Relaxed structures: W2TiMoTe8

One point defect at a time was put into W2TiMoTe8: Te vacancy (site 3 of 4); W vacancy; Te-on-W antisite. The perfect cell has 24 atoms. Its lattice was held, and the atoms relaxed.

A neutral Te vacancy (site 3 of 4) in W2TiMoTe8 (P1), 24-atom cell, relaxed in r2SCAN+rVV10:
23
Lattice="7.1476 0 0 3.5737 -0.0001 6.2269 1.7868 -14.0488 -3.1132" pbc="T T T"
Mo 3.616 -14.024 -2.133
Mo 7.094 -14.031 -2.127
Te 8.929 -12.293 -1.077
Te 5.356 -12.25 -1.046
W 1.792 -7.068 -1.029
W 5.365 -7.062 -0.641
Te 5.367 -4.942 1.039
Ti 5.362 -14.035 1.118
Ti 8.923 -14.024 1.14
Te 8.941 -8.788 1.067
Te 8.94 -5.381 1.105
W 3.916 -7.065 1.882
W 6.817 -7.065 1.882
Te 7.147 -1.703 2.043
Te 7.141 -12.18 2.068
Te 10.718 -12.187 2.07
Te 3.563 -1.753 2.069
Te 7.175 -8.787 4.142
Te 10.703 -8.787 4.142
Te 7.206 -5.384 4.121
Te 10.672 -5.386 4.121
Te 5.36 -1.836 5.186
Te 8.925 -1.817 5.178

A neutral Te vacancy (site 3 of 4) in W2TiMoTe8 (P1), 24-atom cell, relaxed in rVV10:
23
Lattice="7.2594 -0.0002 0.0001 3.6297 -0.0009 6.3272 1.8152 -14.0693 -3.1619" pbc="T T T"
Mo 3.663 -14.041 -2.165
Mo 7.218 -14.05 -2.158
Te 9.07 -12.275 -1.087
Te 5.442 -12.243 -1.062
W 1.819 -7.089 -1.041
W 5.449 -7.085 -0.613
Ti 5.45 -14.053 1.128
Ti 9.063 -14.041 1.15
Te 9.08 -8.835 1.091
Te 9.078 -5.372 1.124
Te 5.451 -4.899 1.061
W 4.002 -7.086 1.898
W 6.896 -7.087 1.897
Te 7.252 -12.173 2.097
Te 10.889 -12.183 2.099
Te 3.618 -1.772 2.103
Te 7.261 -1.731 2.085
Te 7.29 -8.834 4.21
Te 10.867 -8.833 4.21
Te 7.317 -5.379 4.191
Te 10.84 -5.379 4.192
Te 5.445 -1.859 5.265
Te 9.067 -1.835 5.254

A neutral W vacancy in W2TiMoTe8 (P1), 24-atom cell, relaxed in r2SCAN+rVV10:
23
Lattice="7.1476 0 0 3.5737 -0.0001 6.2269 1.7868 -14.0488 -3.1132" pbc="T T T"
Te 5.361 -12.294 -1.058
Te 8.935 -12.301 -1.061
W 1.917 -7.016 -1.117
W 5.231 -7.016 -1.114
Te 5.396 -5.305 1.008
Te 8.899 -5.309 1.008
Mo 1.797 -0.003 0.982
Mo 5.351 -0.005 0.985
Ti 8.936 -14.043 1.137
Te 5.317 -8.693 1.066
Te 8.972 -8.695 1.063
Te 7.146 -12.197 2.069
Te 10.724 -12.202 2.073
Te 3.573 -1.762 2.058
Te 7.149 -1.746 2.055
W 7.145 -7.035 2.23
Te 10.721 -5.37 4.065
Te 7.148 -5.119 4.137
Te 7.148 -8.928 4.156
Ti 3.574 -0.002 4.242
Te 10.721 -8.771 4.266
Te 8.935 -1.85 5.187
Te 5.361 -1.85 5.185

A neutral W vacancy in W2TiMoTe8 (P1), 24-atom cell, relaxed in rVV10:
23
Lattice="7.2594 -0.0002 0.0001 3.6297 -0.0009 6.3272 1.8152 -14.0693 -3.1619" pbc="T T T"
Te 5.447 -12.285 -1.074
Te 9.074 -12.285 -1.073
W 1.939 -7.032 -1.122
W 5.318 -7.029 -1.123
Te 5.459 -5.292 1.041
Te 9.05 -5.288 1.037
Mo 1.818 -0.002 1.01
Mo 5.442 -0.005 1.011
Ti 9.078 -14.062 1.133
Te 5.418 -8.747 1.076
Te 9.107 -8.744 1.08
Te 7.258 -12.204 2.1
Te 10.893 -12.207 2.103
Te 3.63 -1.791 2.091
Te 7.261 -1.784 2.091
W 7.259 -7.042 2.259
Te 7.259 -8.969 4.222
Te 10.888 -5.336 4.167
Te 7.257 -5.104 4.212
Te 10.888 -8.799 4.294
Ti 3.629 -0.002 4.29
Te 5.446 -1.864 5.265
Te 9.076 -1.867 5.267

A neutral Te-on-W antisite in W2TiMoTe8 (P1), 24-atom cell, relaxed in r2SCAN+rVV10:
24
Lattice="7.1476 0 0 3.5737 -0.0001 6.2269 1.7868 -14.0488 -3.1132" pbc="T T T"
Mo 7.218 -14.044 -2.119
Te 7.127 -9.366 -1.648
Te 5.344 -12.352 -1.081
Te 8.978 -12.273 -1.063
W 1.406 -7.033 -1.092
W 5.717 -7.031 -1.092
Te 5.372 -8.887 0.874
Te 8.91 -8.878 0.879
Te 5.367 -5.181 0.879
Te 8.897 -5.175 0.876
Mo 1.737 -0.021 0.972
Ti 5.376 -14.046 1.129
Ti 8.944 -14.003 1.081
W 7.136 -7.033 1.69
Te 3.587 -1.73 2.038
Te 7.151 -12.189 2.073
Te 10.743 -12.198 2.077
Te 7.155 -1.792 2.059
Te 3.561 -7.03 2.779
Te 7.135 -8.607 4.022
Te 7.136 -5.461 4.021
Te 10.713 -4.707 4.566
Te 5.402 -1.808 5.156
Te 8.918 -1.791 5.174

A neutral Te-on-W antisite in W2TiMoTe8 (P1), 24-atom cell, relaxed in rVV10:
24
Lattice="7.2594 -0.0002 0.0001 3.6297 -0.0009 6.3272 1.8152 -14.0693 -3.1619" pbc="T T T"
Te 7.226 -9.421 -1.706
Te 5.431 -12.365 -1.085
Te 9.134 -12.258 -1.065
W 1.402 -7.043 -1.091
W 5.818 -7.04 -1.092
Te 5.438 -8.941 0.884
Te 9.053 -8.932 0.891
Te 5.436 -5.143 0.89
Te 9.042 -5.142 0.89
Mo 1.755 -0.03 1.003
Mo 5.541 0 1.031
Ti 9.086 -14.014 1.084
Ti 5.471 -14.066 1.151
W 7.24 -7.045 1.674
Te 7.269 -12.188 2.121
Te 10.919 -12.206 2.123
Te 3.65 -1.756 2.085
Te 7.273 -1.838 2.112
Te 3.613 -7.037 2.836
Te 7.24 -8.627 4.066
Te 7.242 -5.462 4.065
Te 10.876 -4.669 4.613
Te 5.5 -1.824 5.244
Te 9.056 -1.797 5.263
